Relaxed structures: Ni3Al4

One point defect at a time was put into Ni3Al4: Al vacancy (site 1 of 2); Ni-on-Al antisite (site 2 of 2); Ni vacancy (8-fold site). The perfect cell has 35 atoms. Its lattice was held, and the atoms relaxed.

Ni3Al4 (P-1), relaxed in PBE:
{"group": "P-1", "cell": {"a": 3.883, "b": 4.786, "c": 6.042, "alpha": 106.58, "beta": 108.74, "gamma": 90.0}, "sites": [["Al", "2i", 0.1672, 0.7933, 0.3336], ["Al", "2i", 0.4177, 0.7092, 0.8355], ["Ni", "1a", 0, 0, 0], ["Ni", "2i", 0.2167, 0.3266, 0.4336]]}

A neutral Al vacancy (site 1 of 2) in Ni3Al4 (P-1), 35-atom cell, relaxed in PBE:
34
Lattice="5.7209 5.8252 -0.1128 4.3685 -5.8252 4.4787 7.0732 -1.9417 -4.7042" pbc="T T T"
Ni 12.797 3.852 -4.793
Al 10.565 0.051 -3.86
Al 13.331 1.907 -3.454
Al 7.64 -0.006 -3.392
Ni 9.146 -1.963 -3.258
Ni 9.104 1.978 -3.259
Ni 9.402 -3.91 -1.692
Ni 9.435 0.023 -1.705
Ni 9.391 3.923 -1.67
Al 10.864 -1.946 -1.526
Al 5.218 0.001 -1.499
Al 10.879 2.037 -1.487
Al 13.635 -0.055 -1.235
Al 7.89 -1.918 -1.123
Al 7.899 1.923 -1.122
Al 2.188 0.02 -0.987
Ni 11.449 0.034 -0.267
Ni 11.437 -3.874 -0.219
Ni 5.746 -1.839 0.007
Ni 5.749 1.847 -0.021
Al 14.955 -1.927 0.631
Al 9.224 -3.87 0.73
Al 9.244 -0.01 0.715
Al 3.467 -2.031 0.844
Al 11.99 -1.906 1.069
Al 6.271 -3.861 1.209
Ni 7.749 -5.8 1.323
Ni 7.795 -1.902 1.344
Ni 7.747 1.841 1.337
Ni 8.063 -3.886 2.913
Ni 8.086 -0.034 2.893
Al 9.568 -2.013 3.137
Al 3.831 -3.899 3.182
Al 6.537 -1.913 3.458

A neutral Ni-on-Al antisite (site 2 of 2) in Ni3Al4 (P-1), 35-atom cell, relaxed in PBE:
35
Lattice="5.7209 5.8252 -0.1128 4.3685 -5.8252 4.4787 7.0732 -1.9417 -4.7042" pbc="T T T"
Al 10.613 -0.008 -3.848
Al 13.329 1.961 -3.505
Al 7.615 -0.022 -3.377
Ni 9.12 -1.951 -3.246
Ni 9.098 1.926 -3.24
Ni 9.397 -3.89 -1.669
Ni 9.456 -0.016 -1.696
Ni 9.376 3.87 -1.673
Al 10.914 -1.967 -1.53
Al 10.908 1.939 -1.548
Al 5.136 0.004 -1.43
Al 13.572 -0.005 -1.193
Al 8.009 -1.864 -1.016
Al 2.175 0.009 -0.979
Al 8.028 1.829 -0.985
Ni 11.444 -3.926 -0.239
Ni 5.738 -1.931 -0.157
Ni 11.393 -0.01 -0.198
Ni 5.736 1.979 -0.169
Al 14.955 -1.93 0.668
Al 9.254 -3.905 0.765
Ni 9.163 0.018 0.759
Al 3.545 -1.94 0.876
Al 11.962 -1.975 1.102
Al 6.384 0.017 1.084
Al 6.26 -3.864 1.187
Ni 7.723 -5.827 1.355
Ni 7.747 -1.946 1.367
Ni 7.728 1.975 1.388
Ni 8.05 -3.863 2.909
Ni 7.993 0.017 2.949
Al 9.564 -1.876 2.966
Al 3.848 -3.923 3.088
Al 6.553 -1.92 3.5
Ni 10.068 0.005 4.35

A neutral Ni vacancy (8-fold site) in Ni3Al4 (P-1), 35-atom cell, relaxed in PBE:
{"group": "P-1", "cell": {"a": 8.165, "b": 8.548, "c": 8.714, "alpha": 106.49, "beta": 114.66, "gamma": 97.78}, "sites": [["Al", "2i", 0.0691, 0.7432, 0.9811], ["Al", "2i", 0.0975, 0.026, 0.7834], ["Al", "2i", 0.1064, 0.3828, 0.8215], ["Al", "2i", 0.1219, 0.6666, 0.6318], ["Al", "2i", 0.2783, 0.1302, 0.5681], ["Al", "2i", 0.2918, 0.4155, 0.3746], ["Al", "2i", 0.3058, 0.7773, 0.4268], ["Al", "2i", 0.3178, 0.0702, 0.2134], ["Al", "2i", 0.4783, 0.5457, 0.179], ["Al", "2i", 0.4911, 0.817, 0.9787], ["Ni", "2i", 0.0381, 0.862, 0.4692], ["Ni", "2i", 0.1601, 0.5398, 0.1329], ["Ni", "2i", 0.1994, 0.3982, 0.5991], ["Ni", "2i", 0.2444, 0.2678, 0.065], ["Ni", "2i", 0.3603, 0.9367, 0.7345], ["Ni", "2i", 0.3937, 0.8084, 0.2028], ["Ni", "2i", 0.437, 0.6569, 0.6691]]}
